Relaxed structures: RuRh8

Films of RuRh8 with (100) faces were cut to different thicknesses. Each has the bulk's composition, and bare surfaces. Indices refer to the conventional cell of the ordered crystal (I4/mmm). On the cubic axes of the simpler crystal in which Ru and Rh aren't told apart, (100) is of the type {110}. The in-plane lattice was held at the bulk's, and all atoms relaxed.

The (100) surface of RuRh8 (I4/mmm), 4.0 Å film, relaxed in r2SCAN:
9
Lattice="3.7944 0 0 0 8.0591 0 0 0 15.7027" pbc="T T F"
Rh 0 0 6.626
Rh 0 2.709 6.622
Rh 0 5.35 6.622
Rh 1.897 1.356 7.851
Ru 1.897 4.03 7.851
Rh 1.897 6.703 7.851
Rh 0 0 9.076
Rh 0 2.709 9.081
Rh 0 5.35 9.081

The (100) surface of RuRh8 (I4/mmm), 4.0 Å film, relaxed in PBEsol:
9
Lattice="3.7751 0 0 0 8.0173 0 0 0 15.7027" pbc="T T F"
Rh 0 0 6.625
Rh 0 2.693 6.622
Rh 0 5.325 6.622
Rh 1.888 1.35 7.851
Ru 1.888 4.009 7.851
Rh 1.888 6.667 7.851
Rh 0 0 9.077
Rh 0 2.693 9.081
Rh 0 5.325 9.081

The (100) surface of RuRh8 (I4/mmm), 8.0 Å film, relaxed in r2SCAN:
18
Lattice="3.7944 0 0 0 8.0591 0 0 0 19.7113" pbc="T T F"
Rh 0 0 6.628
Rh 0 2.715 6.614
Rh 0 5.344 6.614
Ru 1.897 4.03 7.831
Rh 1.897 1.347 7.859
Rh 1.897 6.712 7.859
Rh 0 2.704 9.141
Rh 0 5.355 9.141
Rh 0 0 9.19
Rh 1.897 4.03 10.521
Rh 1.897 1.326 10.571
Rh 1.897 6.734 10.571
Ru 0 0 11.88
Rh 0 2.682 11.852
Rh 0 5.377 11.852
Rh 1.897 1.314 13.098
Rh 1.897 4.03 13.083
Rh 1.897 6.745 13.098

The (100) surface of RuRh8 (I4/mmm), 8.0 Å film, relaxed in PBEsol:
18
Lattice="3.7751 0 0 0 8.0173 0 0 0 19.7113" pbc="T T F"
Rh 0 0 6.641
Rh 0 2.698 6.629
Rh 0 5.32 6.629
Ru 1.888 4.009 7.843
Rh 1.888 1.341 7.867
Rh 1.888 6.677 7.867
Rh 0 0 9.198
Rh 0 2.689 9.154
Rh 0 5.329 9.154
Rh 1.888 4.009 10.513
Rh 1.888 1.32 10.558
Rh 1.888 6.697 10.558
Rh 0 2.668 11.844
Rh 0 5.349 11.844
Ru 0 0 11.868
Rh 1.888 1.311 13.082
Rh 1.888 4.009 13.07
Rh 1.888 6.706 13.082

The (100) surface of RuRh8 (I4/mmm), 12.0 Å film, relaxed in r2SCAN:
27
Lattice="3.7944 0 0 0 8.0591 0 0 0 23.72" pbc="T T F"
Rh 0 0 6.609
Rh 0 2.714 6.6
Rh 0 5.345 6.6
Rh 1.897 1.354 7.832
Ru 1.897 4.03 7.811
Rh 1.897 6.705 7.832
Rh 0 2.708 9.149
Rh 0 5.351 9.149
Rh 0 0 9.177
Rh 1.897 4.03 10.523
Rh 1.897 1.325 10.564
Rh 1.897 6.734 10.564
Ru 0 0 11.86
Rh 0 2.665 11.86
Rh 0 5.394 11.86
Rh 1.897 1.325 13.156
Rh 1.897 4.03 13.197
Rh 1.897 6.734 13.156
Rh 0 0 14.543
Rh 0 2.708 14.571
Rh 0 5.351 14.571
Rh 1.897 1.354 15.888
Ru 1.897 4.03 15.909
Rh 1.897 6.705 15.888
Rh 0 0 17.111
Rh 0 2.714 17.12
Rh 0 5.345 17.12

The (100) surface of RuRh8 (I4/mmm), 12.0 Å film, relaxed in PBEsol:
27
Lattice="3.7751 0 0 0 8.0173 0 0 0 23.72" pbc="T T F"
Rh 0 0 6.633
Rh 0 2.696 6.624
Rh 0 5.321 6.624
Ru 1.888 4.009 7.833
Rh 1.888 1.347 7.85
Rh 1.888 6.67 7.85
Rh 0 0 9.197
Rh 0 2.692 9.172
Rh 0 5.326 9.172
Rh 1.888 4.009 10.526
Rh 1.888 1.32 10.564
Rh 1.888 6.697 10.564
Ru 0 0 11.86
Rh 0 2.654 11.86
Rh 0 5.364 11.86
Rh 1.888 1.32 13.156
Rh 1.888 4.009 13.194
Rh 1.888 6.697 13.156
Rh 0 0 14.523
Rh 0 2.692 14.548
Rh 0 5.326 14.548
Rh 1.888 1.347 15.87
Ru 1.888 4.009 15.887
Rh 1.888 6.67 15.87
Rh 0 0 17.087
Rh 0 2.696 17.096
Rh 0 5.321 17.096

The (100) surface of RuRh8 (I4/mmm), 16.0 Å film, relaxed in r2SCAN:
36
Lattice="3.7944 0 0 0 8.0591 0 0 0 27.7286" pbc="T T F"
Rh 0 0 6.599
Rh 0 2.717 6.591
Rh 0 5.343 6.591
Rh 1.897 1.351 7.813
Ru 1.897 4.03 7.793
Rh 1.897 6.708 7.813
Rh 0 2.705 9.142
Rh 0 5.354 9.142
Rh 0 0 9.179
Rh 1.897 1.325 10.549
Rh 1.897 4.03 10.502
Rh 1.897 6.734 10.549
Ru 0 0 11.835
Rh 0 2.666 11.839
Rh 0 5.393 11.839
Rh 1.897 1.322 13.162
Rh 1.897 4.03 13.184
Rh 1.897 6.737 13.162
Rh 0 0 14.545
Rh 0 2.708 14.566
Rh 0 5.352 14.566
Rh 1.897 1.363 15.889
Ru 1.897 4.03 15.893
Rh 1.897 6.696 15.889
Rh 0 0 17.227
Rh 0 2.705 17.179
Rh 0 5.355 17.179
Rh 1.897 4.03 18.55
Rh 1.897 1.324 18.587
Rh 1.897 6.735 18.587
Ru 0 0 19.935
Rh 0 2.678 19.916
Rh 0 5.381 19.916
Rh 1.897 1.313 21.138
Rh 1.897 4.03 21.13
Rh 1.897 6.746 21.138

The (100) surface of RuRh8 (I4/mmm), 16.0 Å film, relaxed in PBEsol:
36
Lattice="3.7751 0 0 0 8.0173 0 0 0 27.7286" pbc="T T F"
Rh 0 0 6.635
Rh 0 2.698 6.626
Rh 0 5.319 6.626
Rh 1.888 1.345 7.841
Ru 1.888 4.009 7.824
Rh 1.888 6.672 7.841
Rh 0 0 9.206
Rh 0 2.689 9.173
Rh 0 5.328 9.173
Rh 1.888 4.009 10.518
Rh 1.888 1.32 10.56
Rh 1.888 6.697 10.56
Ru 0 0 11.847
Rh 0 2.655 11.85
Rh 0 5.363 11.85
Rh 1.888 1.318 13.171
Rh 1.888 4.009 13.192
Rh 1.888 6.7 13.171
Rh 0 0 14.536
Rh 0 2.691 14.558
Rh 0 5.326 14.558
Rh 1.888 1.354 15.879
Ru 1.888 4.009 15.882
Rh 1.888 6.663 15.879
Rh 0 0 17.211
Rh 0 2.689 17.168
Rh 0 5.329 17.168
Rh 1.888 4.009 18.522
Rh 1.888 1.319 18.555
Rh 1.888 6.698 18.555
Ru 0 0 19.904
Rh 0 2.664 19.888
Rh 0 5.354 19.888
Rh 1.888 1.31 21.102
Rh 1.888 4.009 21.094
Rh 1.888 6.707 21.102
